Computed properties of Ti4Pt4Sn3Si (Pmm2)

This crystal was modelled from Ti4Pt4Ge3Si (Pmm2; itself made from TiPtGe by substitution) by replacing Ge by Sn.

How was it computed?
We optimised the atoms and lattice with plane-wave r2SCAN in our DFT code, keeping the symmetry. We then ran the hybrid HSE06 (VASP) on the result.

Computing times, on virtual CPUs of a shared AMD EPYC server
Method | k-points | One run
r2SCAN (our DFT code) | 6×3×4 | 1.7 min on 1 CPU
mTASK (VASP) | 6×3×4 | not given
LC-ωPBE (VASP) | 3×2×2 | not given
HSE06 (VASP) | 3×2×2 | not given
One run is the wall time to compute the 12-atom cell from scratch, at fixed geometry with those k-points, plus any analysis of its bands, orbitals and charges, which differs between methods.

Spin-orbit coupling is left out of the properties listed below, though the crystal holds Pt. For the thermal conductivity, force constants were fitted to randomly displaced supercells, with k-meshes of their own, for the phonons' Boltzmann equation with three-phonon, four-phonon and isotope scattering. The crystal is perfect, ordered and at its 0 K volume, and conduction and scattering by electrons are left out. With r2SCAN or PBEsol, half of about 90 measured crystals came within a fifth and nine in ten within a factor of 2, not counting the softest and most anharmonic, for which no value is given. A random alloy can conduct several times less than an ordered one, and tens of times less if its masses differ widely. A learned potential lacks long-range dipole forces, and is typically 10 to 25% from DFT.

What does the calculation predict?
Band gap (eV): r2SCAN gives 0.98, HSE06 gives 1.36
Formation energy (eV/atom): r2SCAN gives −0.958
Volume per atom (Å³): r2SCAN gives 19.01
Mean lattice thermal conductivity at 300 K (W/(m K)): r2SCAN gives 13.3

In r2SCAN the valence edge is mainly Ti d; the conduction edge is mainly Ti d. LC-ωPBE typically makes a semiconductor's gap 4.5 eV too wide. The hybrid LC-ωPBE in the program VASP disagrees on the band gap, giving 5.49 eV.

What is known of its stability?
At 0 K, r2SCAN finds no imaginary vibration at the zone centre.

Where are the atoms?
The crystal is orthorhombic (Pmm2). Its primitive cell in JSON:
{"lattice_angstrom": [[4.3099, 0.0, 0.0], [0.0, 8.6505, 0.0], [0.0, 0.0, 6.1183]], "species": ["Si", "Ti", "Ti", "Ti", "Ti", "Sn", "Sn", "Sn", "Pt", "Pt", "Pt", "Pt"], "fractional": [[0.5, 0.0, 0.0009], [0.0, 0.7564, 0.9999], [0.5, 0.5, 0.4966], [0.0, 0.2436, 0.9999], [0.5, 0.0, 0.5061], [0.0, 0.247, 0.4996], [0.0, 0.753, 0.4996], [0.5, 0.5, 0.0026], [0.0, 0.0, 0.7707], [0.5, 0.7637, 0.2392], [0.0, 0.5, 0.7458], [0.5, 0.2363, 0.2392]]}